Crystal record: La5Fe4Ni2Zn11 (Cmmm)

The starting structure is that of La5Ni6In11 (Cmmm), with the Ni on one of its sites replaced by Fe, and In replaced by Zn.

VASP relaxed the atoms and the lattice in PBE, with PBE PAW potentials (Fe_pv, Ni_pv, Zn, La), a 520 eV cutoff, Gaussian smearing of 0.1 eV and 3×3×6 k-points along the computed cell's own vectors. The spins are collinear and spin–orbit coupling is left out, so no moment has an orbital part. An atom's moment is the part within a sphere round it, so the atoms' moments needn't add up to the cell's. In a test, such moments on V to Ni lay typically 0.2 to 0.4 μB from measured ordered moments. In a test, a search of spin orders like the one below ended with antiparallel spins for three in four known antiferromagnets, and with parallel ones for seven in eight ferromagnets.

Computing times, on virtual CPUs of a shared server
Method | k-points | Work | Runs | Total CPU time
PBE (VASP) | 3×3×6 | 1 cell of 22 atoms, relaxed | 6 | 11 h
A total includes any relaxation, mostly from another method's geometry, and further runs for band edges, spin states, other properties or references, whose cells and meshes can differ.

The PBE formation energy is against the pure elements, each relaxed by the same method, and has no fitted corrections. In a test on known compounds, such values lay typically 0.05 eV per atom from measured enthalpies, and over 0.18 in one case of ten. It doesn't show whether the crystal is stable against other compounds.

Property | Method and value
Net spin moment of the 22-atom cell | PBE gives 6.35 μB
Formation energy | PBE gives −0.195 eV/atom
Volume | PBE gives 18.74 Å³ per atom

In PBE the state given has parallel spins, and no gap or one of under 0.1 eV. Its spins started with sizes of 3 μB on Fe and 1.5 μB on Ni. The crystal was first relaxed from a start with parallel spins, and two other patterns of signs were then tried at that geometry. The first state is the one given. The nearest other had antiparallel spins that cancel, and lay 14 meV per atom of Fe above it. An order that wasn't tried may lie lower. The relaxation kept the symmetry of the atoms and their starting spins. Any distortions of under 0.02 Å were then averaged out.

The crystal is orthorhombic, Cmmm (No. 65), with a = 13.891 Å, b = 14.257 Å, c = 4.164 Å. These and the sites are of the conventional cell, and the computed one has 22 atoms.

Element | Site | Position | Spin moment in PBE (μB)
Fe | 8p | 0.0807, 0.3611, 0 | 1.81
Ni | 4j | 0, 0.0909, 1/2 | −0.04
Zn | 8q | 0.3137, 0.1378, 1/2 | −0.02
Zn | 4g | 0.2993, 0, 0 | −0.01
Zn | 4h | 0.1634, 0, 1/2 | 0.02
Zn | 4j | 0, 0.2780, 1/2 | −0.04
Zn | 2a | 0, 0, 0 | 0.00
La | 8p | 0.1385, 0.1760, 0 | −0.04
La | 2c | 0, 1/2, 1/2 | −0.18